Relaxed structures: V2W3N5

In V2W3N5, one V atom in 8 was replaced by Ti, Nb or Sn. All runs used one cell of 40 atoms, in which the atoms and the lattice relaxed.

V2W3N5 (P-6m2), relaxed in r2SCAN+D3(BJ):
{"group": "P-6m2", "cell": {"a": 2.802, "c": 13.899}, "sites": [["N", "1e", "2/3", "1/3", 0], ["N", "2i", "2/3", "1/3", 0.1889], ["N", "2i", "2/3", "1/3", 0.3912], ["V", "2g", 0, 0, 0.0932], ["W", "1b", 0, 0, 0.5], ["W", "2g", 0, 0, 0.29]]}

Ti substituting for V in V2W3N5 (P-6m2), 1 in 8, relaxed in r2SCAN:
{"group": "P3m1", "cell": {"a": 5.64, "c": 13.96}, "sites": [["N", "1a", 0, 0, 0.0002], ["N", "1a", 0, 0, 0.1893], ["N", "1a", 0, 0, 0.3876], ["N", "1a", 0, 0, 0.6131], ["N", "1a", 0, 0, 0.8107], ["N", "3d", 0.0013, 0.5006, 0.1917], ["N", "3d", 0.0015, 0.5008, 0.608], ["N", "3d", 0.0019, 0.501, 0.3922], ["N", "3d", 0.002, 0.501, 0.998], ["N", "3d", 0.5001, 0.0002, 0.8096], ["Ti", "1c", "2/3", "1/3", 0.0926], ["V", "1c", "2/3", "1/3", 0.9051], ["V", "3d", 0.166, 0.3319, 0.0933], ["V", "3d", 0.1673, 0.3346, 0.9065], ["W", "1c", "2/3", "1/3", 0.2916], ["W", "1c", "2/3", "1/3", 0.4979], ["W", "1c", "2/3", "1/3", 0.7078], ["W", "3d", 0.1564, 0.3127, 0.5012], ["W", "3d", 0.166, 0.332, 0.2905], ["W", "3d", 0.1672, 0.3344, 0.7103]]}

Ti substituting for V in V2W3N5 (P-6m2), 1 in 8, relaxed in r2SCAN+D3(BJ):
{"group": "P3m1", "cell": {"a": 5.619, "c": 13.919}, "sites": [["N", "1a", 0, 0, 0.0002], ["N", "1a", 0, 0, 0.189], ["N", "1a", 0, 0, 0.3875], ["N", "1a", 0, 0, 0.6127], ["N", "1a", 0, 0, 0.811], ["N", "3d", 0.0013, 0.5006, 0.1914], ["N", "3d", 0.0015, 0.5008, 0.6079], ["N", "3d", 0.002, 0.501, 0.3925], ["N", "3d", 0.0021, 0.501, 0.9981], ["N", "3d", 0.5001, 0.0002, 0.8099], ["Ti", "1c", "2/3", "1/3", 0.0927], ["V", "1c", "2/3", "1/3", 0.9052], ["V", "3d", 0.166, 0.332, 0.0932], ["V", "3d", 0.1673, 0.3346, 0.9065], ["W", "1c", "2/3", "1/3", 0.2916], ["W", "1c", "2/3", "1/3", 0.4982], ["W", "1c", "2/3", "1/3", 0.708], ["W", "3d", 0.1569, 0.3137, 0.501], ["W", "3d", 0.1661, 0.3321, 0.2904], ["W", "3d", 0.1671, 0.3342, 0.7103]]}

Nb substituting for V in V2W3N5 (P-6m2), 1 in 8, relaxed in r2SCAN:
{"group": "P3m1", "cell": {"a": 5.651, "c": 14.0}, "sites": [["N", "1a", 0, 0, 0.1899], ["N", "1a", 0, 0, 0.3882], ["N", "1a", 0, 0, 0.6126], ["N", "1a", 0, 0, 0.8101], ["N", "1a", 0, 0, 0.9993], ["N", "3d", 0.0003, 0.5002, 0.8089], ["N", "3d", 0.0014, 0.5007, 0.6082], ["N", "3d", 0.002, 0.501, 0.3937], ["N", "3d", 0.005, 0.5025, 0.1927], ["N", "3d", 0.0054, 0.5027, 0.9969], ["Nb", "1c", "2/3", "1/3", 0.093], ["V", "1c", "2/3", "1/3", 0.903], ["V", "3d", 0.1658, 0.3317, 0.0932], ["V", "3d", 0.1666, 0.3333, 0.9053], ["W", "1c", "2/3", "1/3", 0.2945], ["W", "1c", "2/3", "1/3", 0.501], ["W", "1c", "2/3", "1/3", 0.7081], ["W", "3d", 0.1564, 0.3128, 0.5006], ["W", "3d", 0.1659, 0.3319, 0.2913], ["W", "3d", 0.1666, 0.3331, 0.7096]]}

Nb substituting for V in V2W3N5 (P-6m2), 1 in 8, relaxed in r2SCAN+D3(BJ):
{"group": "P3m1", "cell": {"a": 5.631, "c": 13.96}, "sites": [["N", "1a", 0, 0, 0.1896], ["N", "1a", 0, 0, 0.3882], ["N", "1a", 0, 0, 0.6125], ["N", "1a", 0, 0, 0.8104], ["N", "1a", 0, 0, 0.9993], ["N", "3d", 0.0004, 0.5002, 0.8092], ["N", "3d", 0.0014, 0.5007, 0.608], ["N", "3d", 0.002, 0.501, 0.3938], ["N", "3d", 0.0052, 0.5026, 0.1924], ["N", "3d", 0.0056, 0.5028, 0.9969], ["Nb", "1c", "2/3", "1/3", 0.093], ["V", "1c", "2/3", "1/3", 0.9031], ["V", "3d", 0.1659, 0.3317, 0.0931], ["V", "3d", 0.1666, 0.3333, 0.9053], ["W", "1c", "2/3", "1/3", 0.2944], ["W", "1c", "2/3", "1/3", 0.5009], ["W", "1c", "2/3", "1/3", 0.7082], ["W", "3d", 0.1569, 0.3139, 0.5006], ["W", "3d", 0.1659, 0.3319, 0.2912], ["W", "3d", 0.1666, 0.3331, 0.7096]]}

Sn substituting for V in V2W3N5 (P-6m2), 1 in 8, relaxed in r2SCAN:
{"group": "P3m1", "cell": {"a": 5.662, "c": 14.091}, "sites": [["N", "1a", 0, 0, 0.0004], ["N", "1a", 0, 0, 0.19], ["N", "1a", 0, 0, 0.3895], ["N", "1a", 0, 0, 0.6127], ["N", "1a", 0, 0, 0.8088], ["N", "3d", 0.0004, 0.5002, 0.8067], ["N", "3d", 0.0015, 0.5008, 0.6077], ["N", "3d", 0.0035, 0.5018, 0.3954], ["N", "3d", 0.0066, 0.5033, 0.1996], ["N", "3d", 0.0139, 0.5069, 0.9907], ["Sn", "1c", "2/3", "1/3", 0.0881], ["V", "1c", "2/3", "1/3", 0.8987], ["V", "3d", 0.1633, 0.3267, 0.0938], ["V", "3d", 0.1683, 0.3366, 0.9042], ["W", "1c", "2/3", "1/3", 0.2966], ["W", "1c", "2/3", "1/3", 0.4975], ["W", "1c", "2/3", "1/3", 0.7057], ["W", "3d", 0.1564, 0.3129, 0.5029], ["W", "3d", 0.1659, 0.3319, 0.2939], ["W", "3d", 0.1674, 0.3348, 0.7092]]}

Sn substituting for V in V2W3N5 (P-6m2), 1 in 8, relaxed in PBEsol:
{"group": "P3m1", "cell": {"a": 5.637, "c": 14.017}, "sites": [["N", "1a", 0, 0, 0], ["N", "1a", 0, 0, 0.1894], ["N", "1a", 0, 0, 0.3903], ["N", "1a", 0, 0, 0.6112], ["N", "1a", 0, 0, 0.8092], ["N", "3d", 0.0006, 0.5003, 0.8074], ["N", "3d", 0.0017, 0.5008, 0.6075], ["N", "3d", 0.0031, 0.5015, 0.3961], ["N", "3d", 0.0079, 0.504, 0.1992], ["N", "3d", 0.0159, 0.508, 0.9905], ["Sn", "1c", "2/3", "1/3", 0.088], ["V", "1c", "2/3", "1/3", 0.8989], ["V", "3d", 0.1639, 0.3277, 0.0939], ["V", "3d", 0.1681, 0.3362, 0.9038], ["W", "1c", "2/3", "1/3", 0.2964], ["W", "1c", "2/3", "1/3", 0.4983], ["W", "1c", "2/3", "1/3", 0.7061], ["W", "3d", 0.1588, 0.3177, 0.5026], ["W", "3d", 0.166, 0.332, 0.2942], ["W", "3d", 0.167, 0.334, 0.7089]]}

Sn substituting for V in V2W3N5 (P-6m2), 1 in 8, relaxed in r2SCAN+D3(BJ):
{"group": "P3m1", "cell": {"a": 5.642, "c": 14.047}, "sites": [["N", "1a", 0, 0, 0.0003], ["N", "1a", 0, 0, 0.1897], ["N", "1a", 0, 0, 0.3895], ["N", "1a", 0, 0, 0.6127], ["N", "1a", 0, 0, 0.8091], ["N", "3d", 0.0005, 0.5003, 0.8071], ["N", "3d", 0.0016, 0.5008, 0.6075], ["N", "3d", 0.0037, 0.5019, 0.3954], ["N", "3d", 0.0066, 0.5033, 0.1992], ["N", "3d", 0.0138, 0.5069, 0.9909], ["Sn", "1c", "2/3", "1/3", 0.0882], ["V", "1c", "2/3", "1/3", 0.8989], ["V", "3d", 0.1637, 0.3274, 0.0937], ["V", "3d", 0.1681, 0.3363, 0.9042], ["W", "1c", "2/3", "1/3", 0.2965], ["W", "1c", "2/3", "1/3", 0.4977], ["W", "1c", "2/3", "1/3", 0.7059], ["W", "3d", 0.1568, 0.3136, 0.5028], ["W", "3d", 0.1658, 0.3317, 0.2937], ["W", "3d", 0.1673, 0.3346, 0.7093]]}
